Relaxed structures: TiVO4

Films of TiVO4 with (100) faces were cut to different thicknesses. Each has the bulk's composition, and bare surfaces. Indices refer to the conventional cell of the ordered crystal (Pmn21). On the tetragonal axes of the simpler crystal in which Ti and V aren't told apart, (100) is of the type {001}. The in-plane lattice was held at the bulk's, and all atoms relaxed.

TiVO4 (Pmn21), spin-polarized, relaxed in PBE:
{"group": "Pmn2_1", "cell": {"a": 2.903, "b": 9.272, "c": 4.625}, "sites": [["O", "2a", 0, 0.0289, 0.8007], ["O", "2a", 0, 0.226, 0.194], ["O", "2a", 0, 0.5258, 0.7925], ["O", "2a", 0, 0.7185, 0.1872], ["Ti", "2a", 0, 0.875, 0.5134], ["V", "2a", 0, 0.3801, 0.5122]]}

The (100) surface of TiVO4 (Pmn21), 4.4 Å film, spin-polarized, relaxed in PBE:
18
Lattice="9.2718 0 0 0 4.6253 0 0 0 15.9032" pbc="T T F"
O 5.185 0.485 5.362
O 2.381 3.46 6.348
O 9.011 1.453 6.503
O 7.126 3.299 6.472
Ti 1.054 0.257 6.668
V 5.846 4.426 6.653
O 6.536 0.996 7.952
O 2.195 1.189 7.952
Ti 8.047 2.312 7.952
V 2.897 2.957 7.952
O 4.662 3.634 7.952
O 0.182 3.782 7.952
Ti 1.054 0.257 9.236
V 5.846 4.426 9.25
O 9.011 1.453 9.4
O 7.126 3.299 9.432
O 2.381 3.46 9.555
O 5.185 0.485 10.541

The (100) surface of TiVO4 (Pmn21), 5.8 Å film, spin-polarized, relaxed in PBE:
24
Lattice="9.2718 0 0 0 4.6253 0 0 0 17.3549" pbc="T T F"
O 9.087 1.334 6.339
O 6.973 3.388 6.331
O 2.491 3.274 6.433
O 4.499 1.216 6.454
Ti 1.111 0.035 6.848
V 5.718 0.021 6.938
Ti 8.023 2.37 7.42
V 3.412 2.335 7.567
O 0.134 3.661 7.918
O 2.094 0.93 8.016
O 6.752 0.953 8.036
O 4.829 3.611 8.019
O 4.443 1.298 9.336
O 7.177 3.242 9.339
O 2.52 3.266 9.319
O 9.138 1.348 9.437
V 5.86 0.022 9.788
Ti 1.249 0.058 9.934
V 3.554 2.334 10.416
Ti 8.161 2.347 10.507
O 6.781 0.961 10.922
O 4.773 3.528 10.901
O 2.299 1.075 11.024
O 0.185 3.647 11.016

The (100) surface of TiVO4 (Pmn21), 7.3 Å film, spin-polarized, relaxed in PBE:
30
Lattice="9.2718 0 0 0 4.6253 0 0 0 18.8065" pbc="T T F"
O 9.154 1.387 6.444
O 7.054 3.398 6.445
O 4.522 1.174 6.507
O 2.554 3.202 6.51
Ti 1.098 0.093 6.67
V 5.745 0.01 6.911
Ti 8 2.46 7.735
V 3.371 2.372 7.75
O 2.159 0.856 7.933
O 0.242 3.734 7.927
O 6.778 0.968 8.011
O 4.868 3.54 8.023
V 5.7 0.043 9.403
Ti 1.002 0.201 9.403
O 4.487 1.192 9.403
O 9.081 1.471 9.403
O 2.719 2.983 9.403
O 7.277 3.227 9.403
O 6.778 0.968 10.795
O 4.868 3.54 10.784
O 2.159 0.856 10.873
O 0.242 3.734 10.88
V 3.371 2.372 11.056
Ti 8 2.46 11.071
V 5.745 0.01 11.895
Ti 1.098 0.093 12.137
O 4.522 1.174 12.3
O 2.554 3.202 12.296
O 9.154 1.387 12.362
O 7.054 3.398 12.361

The (100) surface of TiVO4 (Pmn21), 8.7 Å film, spin-polarized, relaxed in PBE:
36
Lattice="9.2718 0 0 0 4.6253 0 0 0 20.2581" pbc="T T F"
O 9.115 1.354 6.338
O 7.018 3.403 6.379
O 4.563 1.193 6.469
O 2.528 3.25 6.473
Ti 1.166 0.011 6.743
V 5.778 0.016 6.942
Ti 8.112 2.352 7.498
V 3.452 2.325 7.661
O 2.1 0.893 7.943
O 0.203 3.702 7.907
O 6.768 0.985 8.022
O 4.848 3.64 8.032
O 9.049 1.404 9.34
O 2.606 3.17 9.315
O 7.168 3.255 9.347
O 4.391 1.369 9.353
V 5.744 0.032 9.589
Ti 1.181 0.022 9.681
Ti 8.091 2.334 10.577
V 3.527 2.345 10.669
O 2.104 0.943 10.911
O 6.666 0.858 10.943
O 0.223 3.717 10.918
O 4.881 3.682 10.905
O 4.424 1.327 12.226
O 2.504 3.297 12.236
O 7.171 3.206 12.315
O 9.069 1.389 12.351
V 5.82 0.012 12.597
Ti 1.16 0.039 12.76
V 3.494 2.329 13.316
Ti 8.105 2.324 13.515
O 6.743 0.938 13.786
O 4.709 3.505 13.789
O 2.253 1.091 13.879
O 0.157 3.666 13.92
